Trigonal Na3Sn2F6Cl from first principles

The starting structure is a calculated one from the Materials Cloud three-dimensional crystals database, as copied in the data set Massive Atomic Diversity.

How was it computed?
r2SCAN: meta-GGA DFT (our DFT code), gave the structure
PBEsol: plane-wave DFT (our DFT code), relaxed for itself
SevenNet-0: machine-learned potential, relaxed for itself

Computing times, on virtual CPUs of a shared AMD EPYC server
Method | k-points | One run
r2SCAN (our DFT code) | 4×4×4 | 64 s on 1 CPU
r2SCAN (VASP) | 4×4×4 | not given
PBEsol (our DFT code) | 4×4×4 | 45 s on 1 CPU
r2SCAN+rVV10 (our DFT code) | 4×4×4 | 45 s on 6 CPUs
TM (VASP) | 4×4×4 | not given
DD-r2SCANH (our DFT code) | 2×2×2 | 69 s on 2 CPUs
HSE06 (VASP) | 2×2×2 | not given
G0W0@r2SCAN (VASP) | 3×3×3 | not given
SevenNet-0 | n/a | under 1 s on 1 CPU
One run is the wall time to compute the 24-atom cell from scratch, at fixed geometry with those k-points, plus any analysis of its bands, orbitals and charges, which differs between methods. One run of DD-r2SCANH (our DFT code) leaves out the run for its permittivity. Semilocal runs correct the energies, forces and stresses of HSE06 (VASP) for a coarse k-mesh, and a single run's time leaves them out.

Where are the atoms?
The crystal is trigonal, R-3c (No. 167, hexagonal axes), with a = 5.725 Å, c = 42.956 Å. Its sites are F 36f (0.4180, 0.0435, 0.1931); Na 6b (0, 0, 0), 12c (0, 0, 0.1844); Cl 6a (0, 0, 1/4); Sn 12c (0, 0, 0.1081). Sn has 3 F at 2.08 Å.

What does the calculation predict?
Formation energy (eV/atom): r2SCAN gives −2.573, PBEsol gives −2.371, SevenNet-0 gives −2.370
Bulk modulus (GPa): PBEsol gives 20
Shear modulus (GPa): PBEsol gives 8

What has been measured?
The measured lattice constant a is 5.7407 Å at 296 K (Gong et al., 2017), while r2SCAN gives 5.725 Å. The measured lattice constant c is 43.503 Å at 296 K (Gong et al., 2017), while r2SCAN gives 42.956 Å.

What is known of its stability?
At 0 K, PBEsol finds no imaginary vibration at the zone centre, though SevenNet-0 finds it unstable, with imaginary vibration at the zone centre (down to 55i cm⁻¹).